Computed properties of Cd3PbS3Te (P3m1)

Cd3PbS3Te was built from Cd3ZnS3Te (P3m1; itself made from CdS by substitution) by replacing Zn by Pb.

Our DFT code relaxed the cell in r2SCAN, with our DFT code's soft PAW datasets, plane waves to 500 eV, Gaussian smearing of 0.02 eV. That geometry also served for the hybrid HSE06 (VASP). A copy was also relaxed with PBEsol (our DFT code).

Computing times, on virtual CPUs of a shared AMD EPYC server
Method | k-points | One run
r2SCAN (our DFT code) | 7×7×2 | 52 s on 1 CPU
PBEsol (our DFT code) | 7×7×2 | 26 s on 1 CPU
TPSS (VASP) | 7×7×2 | not given
SCAN+rVV10 (VASP) | 7×7×2 | not given
HSE06 (VASP) | 4×4×1 | not given
HISS (our DFT code) | 5×5×2 | 73 s on 2 CPUs
One run is the wall time to compute the 8-atom cell from scratch, at fixed geometry with those k-points, plus any analysis of its bands, orbitals and charges, which differs between methods. Semilocal runs correct the energies, forces and stresses of HISS (our DFT code) for a coarse k-mesh, and a single run's time leaves them out.

A machine-learned potential finds that this structure, once disturbed, distorts and gains at least 13 meV per atom. Spin-orbit coupling is left out of the properties listed below, though the crystal holds Pb and Te. The formation energy's elemental references include the S8 molecule.

data_Cd3PbS3Te
_symmetry_space_group_name_H-M 'P3m1'
_symmetry_Int_Tables_number 156
_cell_length_a 4.339
_cell_length_b 4.339
_cell_length_c 14.759
_cell_angle_alpha 90
_cell_angle_beta 90
_cell_angle_gamma 120
loop_
_atom_site_label
_atom_site_fract_x
_atom_site_fract_y
_atom_site_fract_z
S1 0.6667 0.3333 0.4355
S2 0.3333 0.6667 0.2134
S3 0.6667 0.3333 0.9256
Pb1 0.3333 0.6667 0.0098
Cd1 0.6667 0.3333 0.2618
Cd2 0.6667 0.3333 0.7529
Cd3 0.3333 0.6667 0.4804
Te1 0.3333 0.6667 0.6747

Band gap (eV): r2SCAN gives 0.84, HSE06 gives 1.26, PBEsol gives 0.43
Formation energy (eV/atom): r2SCAN gives −0.624, PBEsol gives −0.452
Volume per atom (Å³): r2SCAN gives 30.09, PBEsol gives 29.23
Harmonic-mean electron mass (m_e): r2SCAN gives 0.261, PBEsol gives 0.205

In r2SCAN the gap is direct; the valence edge is mainly Te p.

At 0 K, r2SCAN finds a vibration that is very soft or unstable.